Relaxed structures: ScFeGe

One point defect at a time was put into ScFeGe: Sc vacancy; Sc-on-Ge antisite. The perfect cell has 24 atoms. Its lattice was held, and the atoms relaxed.

ScFeGe (P4/nmm), spin-polarized, relaxed in r2SCAN:
{"group": "P4/nmm", "origin": 2, "cell": {"a": 3.808, "c": 6.875}, "sites": [["Fe", "2a", 0.25, 0.75, 0], ["Ge", "2c", 0.25, 0.25, 0.2489], ["Sc", "2c", 0.25, 0.25, 0.6648]]}

ScFeGe (P4/nmm), spin-polarized, relaxed in r2SCAN+rVV10:
{"group": "P4/nmm", "origin": 2, "cell": {"a": 3.794, "c": 6.854}, "sites": [["Fe", "2a", 0.25, 0.75, 0], ["Ge", "2c", 0.25, 0.25, 0.7511], ["Sc", "2c", 0.25, 0.25, 0.3358]]}

A neutral Sc vacancy in ScFeGe (P4/nmm), 24-atom cell, spin-polarized, relaxed in r2SCAN:
{"group": "I4mm", "cell": {"a": 7.615, "c": 13.749}, "sites": [["Fe", "8d", 0, 0.2496, 0.0008], ["Fe", "8d", 0, 0.2511, 0.5008], ["Ge", "2a", 0, 0, 0.379], ["Ge", "2a", 0, 0, 0.8758], ["Ge", "4b", 0, 0.5, 0.375], ["Ge", "8c", 0.2436, 0.2436, 0.1234], ["Sc", "2a", 0, 0, 0.6667], ["Sc", "4b", 0, 0.5, 0.1663], ["Sc", "8c", 0.2471, 0.2471, 0.3325]]}

A neutral Sc vacancy in ScFeGe (P4/nmm), 24-atom cell, spin-polarized, relaxed in PBEsol:
{"group": "I4mm", "cell": {"a": 7.487, "c": 13.236}, "sites": [["Fe", "8d", 0, 0.246, 0.9976], ["Fe", "8d", 0, 0.2566, 0.5028], ["Ge", "2a", 0, 0, 0.3959], ["Ge", "2a", 0, 0, 0.8785], ["Ge", "4b", 0, 0.5, 0.3825], ["Ge", "8c", 0.2412, 0.2412, 0.1169], ["Sc", "2a", 0, 0, 0.66], ["Sc", "4b", 0, 0.5, 0.1647], ["Sc", "8c", 0.2476, 0.2476, 0.334]]}

A neutral Sc vacancy in ScFeGe (P4/nmm), 24-atom cell, spin-polarized, relaxed in r2SCAN+rVV10:
{"group": "I4mm", "cell": {"a": 7.589, "c": 13.708}, "sites": [["Fe", "8d", 0, 0.2496, 0.0008], ["Fe", "8d", 0, 0.251, 0.5008], ["Ge", "2a", 0, 0, 0.3787], ["Ge", "2a", 0, 0, 0.8757], ["Ge", "4b", 0, 0.5, 0.3751], ["Ge", "8c", 0.2432, 0.2432, 0.1236], ["Sc", "2a", 0, 0, 0.6668], ["Sc", "4b", 0, 0.5, 0.1667], ["Sc", "8c", 0.2471, 0.2471, 0.3322]]}

A neutral Sc-on-Ge antisite in ScFeGe (P4/nmm), 24-atom cell, spin-polarized, relaxed in r2SCAN:
{"group": "I4mm", "cell": {"a": 7.615, "c": 13.749}, "sites": [["Fe", "8d", 0, 0.2467, 0.9995], ["Fe", "8d", 0, 0.272, 0.5035], ["Ge", "2a", 0, 0, 0.8741], ["Ge", "4b", 0, 0.5, 0.3745], ["Ge", "8c", 0.2494, 0.2494, 0.1242], ["Sc", "2a", 0, 0, 0.1636], ["Sc", "2a", 0, 0, 0.3919], ["Sc", "2a", 0, 0, 0.6607], ["Sc", "4b", 0, 0.5, 0.1686], ["Sc", "8c", 0.2412, 0.2412, 0.8287]]}

A neutral Sc-on-Ge antisite in ScFeGe (P4/nmm), 24-atom cell, spin-polarized, relaxed in PBEsol:
{"group": "I4mm", "cell": {"a": 7.487, "c": 13.236}, "sites": [["Fe", "8d", 0, 0.2653, 0.5008], ["Fe", "8d", 0, 0.2724, 0.0022], ["Ge", "2a", 0, 0, 0.9104], ["Ge", "4b", 0, 0.5, 0.3744], ["Ge", "8c", 0.2491, 0.2491, 0.617], ["Sc", "2a", 0, 0, 0.1414], ["Sc", "2a", 0, 0, 0.3852], ["Sc", "2a", 0, 0, 0.6546], ["Sc", "4b", 0, 0.5, 0.1703], ["Sc", "8c", 0.2341, 0.2341, 0.8348]]}

A neutral Sc-on-Ge antisite in ScFeGe (P4/nmm), 24-atom cell, spin-polarized, relaxed in r2SCAN+rVV10:
{"group": "I4mm", "cell": {"a": 7.589, "c": 13.708}, "sites": [["Fe", "8d", 0, 0.2471, 0.9996], ["Fe", "8d", 0, 0.2708, 0.5033], ["Ge", "2a", 0, 0, 0.8745], ["Ge", "4b", 0, 0.5, 0.3746], ["Ge", "8c", 0.2495, 0.2495, 0.1242], ["Sc", "2a", 0, 0, 0.1635], ["Sc", "2a", 0, 0, 0.3907], ["Sc", "2a", 0, 0, 0.6614], ["Sc", "4b", 0, 0.5, 0.1689], ["Sc", "8c", 0.2414, 0.2414, 0.8286]]}
